Bi3InSe6 (Cmc21)

The starting structure is a calculated one from the Alexandria database (agm003575307).

The geometry is from HSE06 (our DFT code, 420 eV cutoff) under symmetry constraints. Single-point runs followed with SCAN+rVV10 (VASP). Values from r2SCAN (our DFT code) and the machine-learned potential PET-OMat-S+D3(BJ) follow a separate relaxation.

Computing times, on virtual CPUs of a shared AMD EPYC server
Method | k-points | One run
HSE06 (our DFT code) | 3×3×3 | 2.6 min on 6 CPUs
r2SCAN (our DFT code) | 3×3×3 | 1.9 min on 2 CPUs
SCAN+rVV10 (VASP) | 3×3×3 | not given
r2SCAN+D3(BJ)-ATM (our DFT code) | 3×3×3 | 66 s on 2 CPUs
HSE12s (our DFT code) | 2×2×2 | 87 s on 2 CPUs
PET-OMat-S+D3(BJ) | n/a | under 1 s on 1 CPU
One run is the wall time to compute the 20-atom cell from scratch, at fixed geometry with those k-points, plus any analysis of its bands, orbitals and charges, which differs between methods.

Spin-orbit coupling is left out of the properties listed below, though the crystal holds Bi. SCAN+rVV10 is the meta-GGA SCAN with nonlocal correlation for dispersion forces. SCAN+rVV10 typically makes a semiconductor's gap 0.8 eV too narrow.

data_Bi3InSe6
_symmetry_space_group_name_H-M 'Cmc21'
_symmetry_Int_Tables_number 36
_cell_length_a 11.668
_cell_length_b 14.512
_cell_length_c 6.932
_cell_angle_alpha 90
_cell_angle_beta 90
_cell_angle_gamma 90
loop_
_atom_site_label
_atom_site_fract_x
_atom_site_fract_y
_atom_site_fract_z
Se1 0 0.721 0.2478
Se2 0 0.4587 0.2039
Se3 0.1613 0.0252 0.7119
Se4 0.1709 0.2286 0.1906
In1 0 0.3001 0.3822
Bi1 0 0.0976 0.9792
Bi2 0.3144 0.1112 0.4516

In has 4 Se at 2.55 to 2.61 Å.

At 0 K, PBEsol in our DFT code finds no imaginary vibration at the zone centre.

Property | Method and value
Band gap (eV) | HSE06 gives 1.39, r2SCAN gives 1.25, SCAN+rVV10 gives 0.95
Formation energy (eV/atom) | HSE06 gives −0.381, r2SCAN gives −0.423, PET-OMat-S+D3(BJ) gives −0.351
Volume per atom (Å³) | HSE06 gives 29.35, r2SCAN gives 29.07, PET-OMat-S+D3(BJ) gives 28.25
Bulk modulus (GPa) | PET-OMat-S+D3(BJ) gives 46
Harmonic-mean hole mass (m_e) | r2SCAN gives 0.52, SCAN+rVV10 gives 0.47
Shear modulus (GPa) | PET-OMat-S+D3(BJ) gives 16